Tetragonal BaLi2HfSe4 from first principles

BaLi2HfSe4 was modelled from BaAg2HfSe4 (I222) by replacing Ag by Li.

How was it computed?
Structure relaxed by PBEsol in the program VASP. Relaxed separately: the hybrid HSE06 (VASP), the machine-learned potential PET-OMAD-S and r2SCAN (VASP).

Computing times, on virtual CPUs of a shared AMD EPYC server
Method | k-points | One run
PBEsol (VASP) | 5×5×5 | 2.7 min on 1 CPU
r2SCAN (VASP) | 5×5×5 | 4.5 min on 2 CPUs
LMBJ (VASP) | 5×5×5 | 24 min on 1 CPU
M06 (VASP) | 3×3×3 | 7.5 min on 8 CPUs
HSE06 (VASP) | 3×3×3 | 4.6 min on 16 CPUs
PET-OMAD-S | n/a | under 1 s on 1 CPU
One run is the wall time to compute the 8-atom cell from scratch, at fixed geometry with those k-points, plus any analysis of its bands, orbitals and charges, which differs between methods. Semilocal runs correct the energies, forces and stresses of HSE06 (VASP) for a coarse k-mesh, and a single run's time leaves them out.

The HSE06 k-mesh is coarse, which can put its gap about 0.05 eV off.

Where are the atoms?
data_BaLi2HfSe4
_symmetry_space_group_name_H-M 'I-42m'
_symmetry_Int_Tables_number 121
_cell_length_a 7.063
_cell_length_b 7.063
_cell_length_c 8.391
_cell_angle_alpha 90
_cell_angle_beta 90
_cell_angle_gamma 90
loop_
_atom_site_label
_atom_site_fract_x
_atom_site_fract_y
_atom_site_fract_z
Se1 0.2957 0.2957 0.1729
Li1 0 0.5 0.25
Ba1 0 0 0
Hf1 0 0 0.5

Ba has 8 Se at 3.29 to 3.42 Å; Li has 4 Se at 2.62 Å; Hf has 4 Se at 2.50 Å.

What does the calculation predict?
Property | PBEsol | HSE06 | PET-OMAD-S | r2SCAN
Band gap (eV) | 2.20 | 3.26 | n/a | 2.81
Formation energy (eV/atom) | −1.434 | −1.633 | −1.425 | −1.695
Volume per atom (Å³) | 26.16 | 27.17 | 26.33 | 27.27
Mean static permittivity | 10.3 | n/a | n/a | n/a
Bulk modulus (GPa) | 34 | n/a | 33 | n/a
Harmonic-mean electron mass (m_e) | 0.765 | n/a | n/a | 0.854
Harmonic-mean hole mass (m_e) | 0.74 | n/a | n/a | 0.82
Mean electronic permittivity | 5.71 | n/a | n/a | n/a
Shear modulus (GPa) | 13 | n/a | 7 | n/a

In PBEsol the gap is indirect; the valence edge is mainly Se p; the conduction edge is mainly Hf d.

What is known of its stability?
At 0 K, PBEsol finds no imaginary vibration at the zone centre.